Ni2In3V3O14 (P31m)

The starting structure is that of Tl3V5O14 (P31m), with the V on one of its sites replaced by Ni, and Tl replaced by In.

Method
VASP relaxed the atoms and the lattice in PBE+U, with PBE PAW potentials (O, V_pv, Ni_pv, In_d), a 520 eV cutoff, Gaussian smearing of 0.05 eV, U = 3.25 eV on V d, U = 6.2 eV on Ni d and 3×3×4 k-points along the computed cell's own vectors. r2SCAN was run once at that geometry, with no U, from the same starting spins. The spins are collinear and spin–orbit coupling is left out, so no moment has an orbital part. An atom's moment is the part within a sphere round it, so the atoms' moments needn't add up to the cell's. In a test, such moments on V to Ni lay typically 0.2 to 0.4 μB from measured ordered moments. In a test, a search of spin orders like the one below ended with antiparallel spins for three in four known antiferromagnets, and with parallel ones for seven in eight ferromagnets.

Computing times, on virtual CPUs of a shared Intel Xeon server
Method | k-points | Work | Runs | Total CPU time
PBE+U (VASP) | 3×3×4 | 1 cell of 22 atoms, relaxed | 12 | 3.3 h
r2SCAN (VASP) | 3×3×4 | 1 cell of 22 atoms, fixed geometry | 1 | 51 min
A total includes any relaxation, mostly from another method's geometry, and further runs for band edges, spin states, other properties or references, whose cells and meshes can differ.

A machine-learned potential finds that the relaxed structure, once disturbed, distorts and gains about 236 meV per atom or more. The atoms moved far, or the cell changed much in shape, as it relaxed. So its bonds may not be those of the starting structure. The PBE+U formation energy is against the pure elements, each relaxed by the same method but with no U on V or Ni. It includes the fitted corrections of Wang et al. (2021) that the Materials Project uses: −0.687 eV for each O, −1.700 eV for each V and −2.541 eV for each Ni. In a test on known compounds, such values lay typically 0.05 eV per atom from measured enthalpies, and over 0.18 in one case of ten. It doesn't show whether the crystal is stable against other compounds.

Results
Property | Method and value
Net spin moment of the 22-atom cell | PBE+U gives 0.00 μB, r2SCAN gives 0.00 μB
Formation energy | PBE+U gives −1.647 eV/atom
Volume | PBE+U gives 14.67 Å³ per atom

In PBE+U the state given has antiparallel spins that cancel, and a gap at the computed k-points. Its spins started with sizes of 1 μB on Ni. The crystal was first relaxed from a start with parallel spins, and one other pattern of signs was then tried at that geometry. That lay 2 meV per atom of Ni below the first state, so it was relaxed in its turn and is the one given. The first had parallel spins, with a net moment of 4.00 μB for this cell. So small a difference leaves the true order open. The relaxation kept the symmetry of the atoms and their starting spins. Any distortions of under 0.02 Å were then averaged out.

Structure
The crystal is trigonal (P31m). Its 22-atom cell in POSCAR format:
Ni2In3V3O14
1.0
8.3492 0 0
-4.1746 7.2306 0
0 0 5.3451
O V Ni In
14 3 2 3
Direct
0.3333 0.6667 0.8574
0.6667 0.3333 0.8574
0.7797 0.7797 0.039
0 0.2203 0.039
0.2203 0 0.039
0.1903 0.1903 0.4747
0 0.8097 0.4747
0.8097 0 0.4747
0.5269 0.6946 0.4356
0.1676 0.4731 0.4356
0.3054 0.8324 0.4356
0.8324 0.3054 0.4356
0.4731 0.1676 0.4356
0.6946 0.5269 0.4356
0.232 0 0.3439
0.768 0.768 0.3439
0 0.232 0.3439
0.6667 0.3333 0.2023
0.3333 0.6667 0.2023
0.4336 0.4336 0.6311
0 0.5664 0.6311
0.5664 0 0.6311

Spin moments in μB, in the same order of atoms:
PBE+U: −0.04 0.04 0.00 0.00 0.00 0.00 0.00 0.00 −0.03 −0.03 −0.03 0.03 0.03 0.03 0.00 0.00 0.00 1.77 −1.77 0.00 0.00 0.00
r2SCAN: −0.15 0.15 0.00 0.00 0.00 0.00 0.00 0.00 −0.06 −0.06 −0.06 0.06 0.06 0.06 0.00 0.00 0.00 1.64 −1.64 0.00 0.00 0.00